Relaxed structures: LaAgSb2

Films of LaAgSb2 with (100) faces were cut to different thicknesses. Each has the bulk's composition, and bare surfaces. The in-plane lattice was held at the bulk's, and all atoms relaxed.

The (100) surface of LaAgSb2 (P4/nmm), 4.4 Å film, relaxed in r2SCAN (VASP):
8
Lattice="4.405 0 0 0 11.0587 0 0 0 15.1887" pbc="T T F"
Sb 0 10.187 5.668
Ag 2.203 0.523 6.728
Sb 2.203 5.129 6.717
La 2.203 8.347 7.083
La 0 2.712 8.106
Sb 0 5.93 8.472
Ag 0 10.536 8.461
Sb 2.203 0.871 9.521

The (100) surface of LaAgSb2 (P4/nmm), 4.4 Å film, relaxed in PBEsol (VASP):
8
Lattice="4.3778 0 0 0 10.6462 0 0 0 15.1887" pbc="T T F"
Sb 0 10.083 5.686
Ag 2.189 0.739 6.702
Sb 2.189 4.868 6.747
La 2.189 8.116 6.949
La 0 2.531 8.24
Sb 0 5.778 8.441
Ag 0 9.908 8.486
Sb 2.189 0.563 9.503

The (100) surface of LaAgSb2 (P4/nmm), 6.6 Å film, relaxed in r2SCAN (VASP):
12
Lattice="4.405 0 0 0 11.0587 0 0 0 17.3775" pbc="T T F"
Sb 0 9.518 6.184
Sb 2.203 5.372 6.503
La 0 2.884 6.586
Ag 2.203 10.993 6.871
Sb 2.203 2.101 8.689
Sb 0 5.419 8.689
La 2.203 8.021 8.689
Ag 0 10.84 8.689
Ag 2.203 10.993 10.507
La 0 2.884 10.791
Sb 2.203 5.372 10.874
Sb 0 9.518 11.194

The (100) surface of LaAgSb2 (P4/nmm), 8.8 Å film, relaxed in r2SCAN (VASP):
16
Lattice="4.405 0 0 0 11.0587 0 0 0 19.5662" pbc="T T F"
Sb 0 9.953 6.13
Sb 2.203 5.34 6.481
La 0 2.629 6.801
Ag 2.203 0.148 7.053
La 2.203 8.177 8.234
Sb 0 5.424 8.416
Ag 0 0.039 8.844
Sb 2.203 2.169 9.027
Sb 0 8.89 10.539
Ag 2.203 11.02 10.722
Sb 2.203 5.635 11.15
La 0 2.882 11.332
Ag 0 10.911 12.513
La 2.203 8.43 12.765
Sb 0 5.719 13.085
Sb 2.203 1.106 13.436
